Relaxed structures: Ti6Ga2C

In Ti6Ga2C, every Ga atom was replaced by Al, Si or Zn. Each began in the structure of Ti6Ga2C, and the atoms and the lattice relaxed within its symmetry.

Ti6Ga2C (P-62m), relaxed in LDA (GPAW):
{"group": "P-62m", "cell": {"a": 6.789, "c": 3.156}, "sites": [["C", "1b", 0, 0, 0.5], ["Ga", "2c", "1/3", "2/3", 0], ["Ti", "3f", 0, 0.2323, 0], ["Ti", "3g", 0, 0.6154, 0.5]]}

Ti6Ga2C (P-62m), relaxed in GAM (VASP):
{"group": "P-62m", "cell": {"a": 6.985, "c": 3.165}, "sites": [["C", "1b", 0, 0, 0.5], ["Ga", "2c", "1/3", "2/3", 0], ["Ti", "3f", 0, 0.2326, 0], ["Ti", "3g", 0, 0.6116, 0.5]]}

Ti6Ga2C (P-62m), relaxed in r2SCAN+SOC (our DFT code):
{"group": "P-62m", "cell": {"a": 6.939, "c": 3.18}, "sites": [["C", "1b", 0, 0, 0.5], ["Ga", "2c", "1/3", "2/3", 0], ["Ti", "3f", 0, 0.2316, 0], ["Ti", "3g", 0, 0.6098, 0.5]]}

Ti6Al2C (P-62m), relaxed in PBEsol (our DFT code):
{"group": "P-62m", "cell": {"a": 6.986, "c": 3.139}, "sites": [["Al", "2c", "1/3", "2/3", 0], ["C", "1b", 0, 0, 0.5], ["Ti", "3f", 0, 0.2313, 0], ["Ti", "3g", 0, 0.6154, 0.5]]}

Ti6Al2C (P-62m), relaxed in LDA (GPAW):
{"group": "P-62m", "cell": {"a": 6.911, "c": 3.113}, "sites": [["Al", "2c", "1/3", "2/3", 0], ["C", "1b", 0, 0, 0.5], ["Ti", "3f", 0, 0.2318, 0], ["Ti", "3g", 0, 0.6179, 0.5]]}

Ti6Al2C (P-62m), relaxed in GAM (VASP):
{"group": "P-62m", "cell": {"a": 7.02, "c": 3.154}, "sites": [["Al", "2c", "1/3", "2/3", 0], ["C", "1b", 0, 0, 0.5], ["Ti", "3f", 0, 0.2327, 0], ["Ti", "3g", 0, 0.611, 0.5]]}

Ti6Al2C (P-62m), relaxed in r2SCAN+SOC (our DFT code):
{"group": "P-62m", "cell": {"a": 7.037, "c": 3.155}, "sites": [["Al", "2c", "1/3", "2/3", 0], ["C", "1b", 0, 0, 0.5], ["Ti", "3f", 0, 0.2312, 0], ["Ti", "3g", 0, 0.6099, 0.5]]}

Ti6Al2C (P-62m), relaxed in HSE12s (our DFT code):
{"group": "P-62m", "cell": {"a": 7.011, "c": 3.122}, "sites": [["Al", "2c", "1/3", "2/3", 0], ["C", "1b", 0, 0, 0.5], ["Ti", "3f", 0, 0.2312, 0], ["Ti", "3g", 0, 0.6081, 0.5]]}

Ti6Al2C (P-62m), relaxed in HSE06 (our DFT code):
{"group": "P-62m", "cell": {"a": 7.017, "c": 3.132}, "sites": [["Al", "2c", "1/3", "2/3", 0], ["C", "1b", 0, 0, 0.5], ["Ti", "3f", 0, 0.2311, 0], ["Ti", "3g", 0, 0.6093, 0.5]]}

Ti6Si2C (P-62m), relaxed in LDA (GPAW):
{"group": "P-62m", "cell": {"a": 6.602, "c": 3.207}, "sites": [["C", "1b", 0, 0, 0.5], ["Si", "2c", "1/3", "2/3", 0], ["Ti", "3f", 0, 0.2365, 0], ["Ti", "3g", 0, 0.6052, 0.5]]}

Ti6Si2C (P-62m), relaxed in GAM (VASP):
{"group": "P-62m", "cell": {"a": 6.666, "c": 3.18}, "sites": [["C", "1b", 0, 0, 0.5], ["Si", "2c", "1/3", "2/3", 0], ["Ti", "3f", 0, 0.2395, 0], ["Ti", "3g", 0, 0.5972, 0.5]]}

Ti6Si2C (P-62m), relaxed in r2SCAN+SOC (our DFT code):
{"group": "P-62m", "cell": {"a": 6.712, "c": 3.249}, "sites": [["C", "1b", 0, 0, 0.5], ["Si", "2c", "1/3", "2/3", 0], ["Ti", "3f", 0, 0.2367, 0], ["Ti", "3g", 0, 0.6015, 0.5]]}

Ti6Si2C (P-62m), relaxed in HSE12s (our DFT code):
{"group": "P-62m", "cell": {"a": 6.677, "c": 3.226}, "sites": [["C", "1b", 0, 0, 0.5], ["Si", "2c", "1/3", "2/3", 0], ["Ti", "3f", 0, 0.2368, 0], ["Ti", "3g", 0, 0.6005, 0.5]]}

Ti6Si2C (P-62m), relaxed in HSE06 (our DFT code):
{"group": "P-62m", "cell": {"a": 6.683, "c": 3.235}, "sites": [["C", "1b", 0, 0, 0.5], ["Si", "2c", "1/3", "2/3", 0], ["Ti", "3f", 0, 0.2366, 0], ["Ti", "3g", 0, 0.6012, 0.5]]}

Ti6Zn2C (P-62m), unstable to distortion according to a learned potential, relaxed in PBEsol (our DFT code):
{"group": "P-62m", "cell": {"a": 6.92, "c": 3.114}, "sites": [["C", "1b", 0, 0, 0.5], ["Ti", "3f", 0, 0.2312, 0], ["Ti", "3g", 0, 0.6123, 0.5], ["Zn", "2c", "1/3", "2/3", 0]]}

Ti6Zn2C (P-62m), unstable to distortion according to a learned potential, relaxed in LDA (GPAW):
{"group": "P-62m", "cell": {"a": 6.832, "c": 3.084}, "sites": [["C", "1b", 0, 0, 0.5], ["Ti", "3f", 0, 0.2332, 0], ["Ti", "3g", 0, 0.6143, 0.5], ["Zn", "2c", "1/3", "2/3", 0]]}

Ti6Zn2C (P-62m), unstable to distortion according to a learned potential, relaxed in GAM (VASP):
{"group": "P-62m", "cell": {"a": 7.049, "c": 3.143}, "sites": [["C", "1b", 0, 0, 0.5], ["Ti", "3f", 0, 0.2303, 0], ["Ti", "3g", 0, 0.6128, 0.5], ["Zn", "2c", "1/3", "2/3", 0]]}

Ti6Zn2C (P-62m), unstable to distortion according to a learned potential, relaxed in r2SCAN+SOC (our DFT code):
{"group": "P-62m", "cell": {"a": 6.983, "c": 3.137}, "sites": [["C", "1b", 0, 0, 0.5], ["Ti", "3f", 0, 0.2301, 0], ["Ti", "3g", 0, 0.6067, 0.5], ["Zn", "2c", "1/3", "2/3", 0]]}

Ti6Zn2C (P-62m), unstable to distortion according to a learned potential, relaxed in HSE12s (our DFT code):
{"group": "P-62m", "cell": {"a": 6.999, "c": 3.116}, "sites": [["C", "1b", 0, 0, 0.5], ["Ti", "3f", 0, 0.2279, 0], ["Ti", "3g", 0, 0.6063, 0.5], ["Zn", "2c", "1/3", "2/3", 0]]}

Ti6Zn2C (P-62m), unstable to distortion according to a learned potential, relaxed in HSE06 (our DFT code):
{"group": "P-62m", "cell": {"a": 6.996, "c": 3.122}, "sites": [["C", "1b", 0, 0, 0.5], ["Ti", "3f", 0, 0.2283, 0], ["Ti", "3g", 0, 0.6068, 0.5], ["Zn", "2c", "1/3", "2/3", 0]]}

Ti6Al2C (P-62m), held on the lattice of Ti6Ga2C, relaxed in r2SCAN (our DFT code):
{"group": "P-62m", "cell": {"a": 6.942, "c": 3.177}, "sites": [["Al", "2c", "1/3", "2/3", 0], ["C", "1b", 0, 0, 0.5], ["Ti", "3f", 0, 0.232, 0], ["Ti", "3g", 0, 0.6103, 0.5]]}

Ti6Al2C (P-62m), held on the lattice of Ti6Ga2C, relaxed in PBEsol (our DFT code):
{"group": "P-62m", "cell": {"a": 6.877, "c": 3.168}, "sites": [["Al", "2c", "1/3", "2/3", 0], ["C", "1b", 0, 0, 0.5], ["Ti", "3f", 0, 0.2318, 0], ["Ti", "3g", 0, 0.6147, 0.5]]}

Ti6Al2C (P-62m), held on the lattice of Ti6Ga2C, relaxed in LDA (GPAW):
{"group": "P-62m", "cell": {"a": 6.79, "c": 3.156}, "sites": [["Al", "2c", "1/3", "2/3", 0], ["C", "1b", 0, 0, 0.5], ["Ti", "3f", 0, 0.2322, 0], ["Ti", "3g", 0, 0.6175, 0.5]]}

Ti6Al2C (P-62m), held on the lattice of Ti6Ga2C, relaxed in GAM (VASP):
{"group": "P-62m", "cell": {"a": 6.984, "c": 3.166}, "sites": [["Al", "2c", "1/3", "2/3", 0], ["C", "1b", 0, 0, 0.5], ["Ti", "3f", 0, 0.2327, 0], ["Ti", "3g", 0, 0.6109, 0.5]]}

Ti6Al2C (P-62m), held on the lattice of Ti6Ga2C, relaxed in r2SCAN+SOC (our DFT code):
{"group": "P-62m", "cell": {"a": 6.938, "c": 3.181}, "sites": [["Al", "2c", "1/3", "2/3", 0], ["C", "1b", 0, 0, 0.5], ["Ti", "3f", 0, 0.2316, 0], ["Ti", "3g", 0, 0.6098, 0.5]]}

Ti6Al2C (P-62m), held on the lattice of Ti6Ga2C, relaxed in HSE12s (our DFT code):
{"group": "P-62m", "cell": {"a": 6.938, "c": 3.144}, "sites": [["Al", "2c", "1/3", "2/3", 0], ["C", "1b", 0, 0, 0.5], ["Ti", "3f", 0, 0.2315, 0], ["Ti", "3g", 0, 0.608, 0.5]]}

Ti6Al2C (P-62m), held on the lattice of Ti6Ga2C, relaxed in HSE06 (our DFT code):
{"group": "P-62m", "cell": {"a": 6.94, "c": 3.152}, "sites": [["Al", "2c", "1/3", "2/3", 0], ["C", "1b", 0, 0, 0.5], ["Ti", "3f", 0, 0.2315, 0], ["Ti", "3g", 0, 0.6091, 0.5]]}
